Orthorhombic La2PtNiZn4 from first principles

La2PtNiZn4 was built from La2PtAuZn4 (Amm2) by replacing Au by Ni.

How was it computed?
r2SCAN: meta-GGA DFT (our DFT code), gave the structure
HSE06: hybrid DFT (our DFT code), relaxed for itself

Computing times, on virtual CPUs of a shared AMD EPYC server
Method | k-points | One run
r2SCAN (our DFT code) | 6×9×9 | 2.1 min on 1 CPU
MS0 (VASP) | 6×9×9 | not given
r2SCAN+SOC (our DFT code) | 6×9×9 | 2.3 min on 4 CPUs
HSE06 (our DFT code) | 5×7×7 | 89 s on 6 CPUs
HSE12 (our DFT code) | 5×7×7 | 75 s on 6 CPUs
PBEsol+DMFT (w2dynamics) | 10×10×4 | not given
One run is the wall time to compute the 8-atom cell from scratch, at fixed geometry with those k-points, plus any analysis of its bands, orbitals and charges, which differs between methods. DMFT's k-points and times are for primitive cells, which can have fewer atoms, and one run covers its bands and all the iterations of its loop.

The properties listed below are for a state with no moment on Ni. The resistivity is only the part that phonons cause in a perfect, ordered crystal, by the Boltzmann equation with harmonic phonons and no thermal expansion. In tests, half of 74 compounds measured 1.1 to 2 times r2SCAN's value, or 1.2 to 2.1 times PBEsol's, in part from their defects. A quarter measured more, carbides often several times as much, and a few about a third less than was computed. Spin-orbit coupling is left out, and can matter with Pt: in tests with Ta, W, Re, Ir and Pt, leaving it out put the resistivity 4 to 36% low. The mean over directions is the inverse of the mean conductivity, and is near a polycrystal's value. HSE06 tends to make a metal's bands too wide and its moments too large, so a GGA is often nearer to measurement.

Where are the atoms?
The crystal is orthorhombic (Amm2). Its primitive cell in POSCAR format:
La2PtNiZn4
1.0
7.5375 0 0
0 2.0704 4.9667
0 -2.0704 4.9667
Zn La Pt Ni
4 2 1 1
Direct
0.2085 0.7397 0.7397
0.7915 0.7397 0.7397
0.3147 0.4218 0.4218
0.6853 0.4218 0.4218
0 0.0162 0.0162
0.5 0.1363 0.1363
0 0.297 0.297
0.5 0.8671 0.8671

What does the calculation predict?
Property | r2SCAN | HSE06
Formation energy (eV/atom) | −0.578 | −0.605
Volume per atom (Å³) | 19.38 | 19.72
Resistivity from phonons at 300 K (mean over directions), in μΩ cm | 35.4 | n/a

It has no band gap in r2SCAN. It has none in HSE06 or HSE12 either. PBEsol in the program GPAW has no result, as it didn't converge within the allowed steps. Dynamical mean-field theory (PBEsol+DMFT in w2dynamics; U = 8.5 eV and J = 0.93 eV on Ni d; no 4f states) describes the paramagnet at 600 K. Such results depend on U and J. The paramagnet is a Fermi liquid. It has a mass enhancement of 1.0 and no large unscreened d moment.

What is known of its stability?
At 0 K, r2SCAN finds no imaginary vibration in a supercell of 144 atoms.